C6H28N6S6Pb2 (P-1)

This crystal was built from C6H28N6S6Sn2 (P-1) by replacing Sn by Pb. The last PBEsol run on this cell left a force of 0.07 eV/Å, so it isn't at rest in the electronic state that this run found.

Method
The geometry is from PBEsol (our DFT code, 420 eV cutoff) under symmetry constraints. Single-point runs followed with the hybrid HSE06 (VASP).

Computing times, on virtual CPUs of a shared AMD EPYC server
Method | k-points | One run
PBEsol (our DFT code) | 3×2×2 | 94 s on 2 CPUs
mBEEF (VASP) | 3×2×2 | not given
r2SCAN (our DFT code) | 3×2×2 | 50 s on 4 CPUs
HSE06 (VASP) | 2×1×1 | not given
DD-r2SCANH (VASP) | 2×1×1 | not given
One run is the wall time to compute the 96-atom cell from scratch, at fixed geometry with those k-points, plus any analysis of its bands, orbitals and charges, which differs between methods. One run of DD-r2SCANH (VASP) leaves out the run for its permittivity.

Spin-orbit coupling is left out of the properties listed below, though the crystal holds Pb. The formation energy's elemental references include diamond-cubic C and the S8 molecule.

Structure
The crystal is triclinic (P-1). Its primitive cell in extended XYZ format, in Å:
96
Lattice="8.9517 0.1454 -0.0231 0.3708 10.6834 -0.1038 3.6712 3.0676 11.186" pbc="T T T"
H 4.039 1.512 2.125
H 8.955 12.384 8.934
H 5.458 2.366 1.736
H 7.536 11.531 9.323
H 4.681 2.727 3.229
H 8.313 11.169 7.83
H 6.76 1.471 3.479
H 6.234 12.426 7.581
H 6.364 10.828 2.447
H 6.63 3.068 8.612
H 6.305 10.52 4.93
H 6.688 3.376 6.129
H 5.318 12 5.081
H 7.675 1.897 5.978
H 3.981 10.003 5.043
H 9.012 3.894 6.016
H 4.521 9.625 3.527
H 8.473 4.271 7.532
H 2.804 11.168 3.735
H 10.19 2.728 7.324
H 10.17 11.077 4.361
H 2.824 2.82 6.698
H 10.174 1.929 3.823
H 2.819 11.967 7.236
H 9.073 11.263 2.307
H 3.92 2.633 8.752
H 1.465 9.96 2.149
H 11.529 3.937 8.91
H 0.779 0.965 0.375
H 12.215 12.931 10.684
H 1.228 2.253 1.509
H 11.766 11.644 9.55
H 3.088 1.506 0.205
H 9.906 12.391 10.855
H 3.3 10.648 0.655
H 9.694 3.249 10.404
H 7.243 4.518 0.715
H 5.751 9.378 10.344
H 7.001 6.1 1.42
H 5.992 7.797 9.639
H 8.24 5.025 1.993
H 4.754 8.871 9.066
H 9.174 6.83 0.69
H 3.82 7.066 10.37
H 11.712 9.487 10.55
H 1.281 4.409 0.509
H 4.61 5.842 6.259
H 8.384 8.054 4.8
H 4.291 7.395 6.968
H 8.703 6.501 4.091
H 5.604 6.429 7.534
H 7.389 7.467 3.525
H 6.288 8.337 6.174
H 6.706 5.559 4.885
H 5.317 7.661 4.826
H 7.677 6.235 6.233
C 5.8 0.98 3.248
C 7.194 12.917 7.811
C 5.545 11.146 4.417
C 7.449 2.751 6.642
C 1.219 11.026 2.298
C 11.775 2.871 8.761
C 1.392 1.186 1.272
C 11.602 12.711 9.787
C 8.649 6.001 0.185
C 4.345 7.895 10.874
C 5.922 7.403 5.714
C 7.072 6.493 5.345
N 4.933 1.961 2.565
N 8.061 11.936 8.494
N 4.303 10.421 4.147
N 8.691 3.475 6.912
N 1.751 11.439 3.618
N 11.243 2.458 7.441
N 2.821 0.955 1.043
N 10.173 12.941 10.016
N 7.716 5.372 1.135
N 5.278 8.525 9.924
N 5.04 6.723 6.679
N 7.954 7.174 4.38
S 6.206 8.149 1.87
S 6.788 5.748 9.19
S 6.192 11.429 11.031
S 6.802 2.467 0.029
S 3.778 4.806 1.458
S 9.215 9.091 9.601
S 2.624 7.487 3.817
S 10.37 6.409 7.242
S 4.177 3.906 5.328
S 8.817 9.99 5.731
S 9.302 4.186 3.68
S 3.691 9.711 7.379
Pb 3.916 7.341 1.554
Pb 9.078 6.556 9.505
Pb 2.625 4.96 3.761
Pb 10.368 8.936 7.298

Properties
Property | Method and value
Band gap (eV) | PBEsol gives 1.78, HSE06 gives 2.81
Formation energy (eV/atom) | PBEsol gives −0.269
Volume per atom (Å³) | PBEsol gives 11.18
Mean static permittivity | PBEsol gives 6.5

In PBEsol the gap is nearly direct; the valence edge is mainly S p; the conduction edge is mainly S p and Pb s. Local-orbital LDA in the program CP2K disagrees on the formation energy, giving −0.445 eV/atom. The machine-learned potential MACE-MPA-0 disagrees on the volume per atom, giving 12.32 Å³.

Stability
At 0 K, PBEsol finds no imaginary vibration at the zone centre.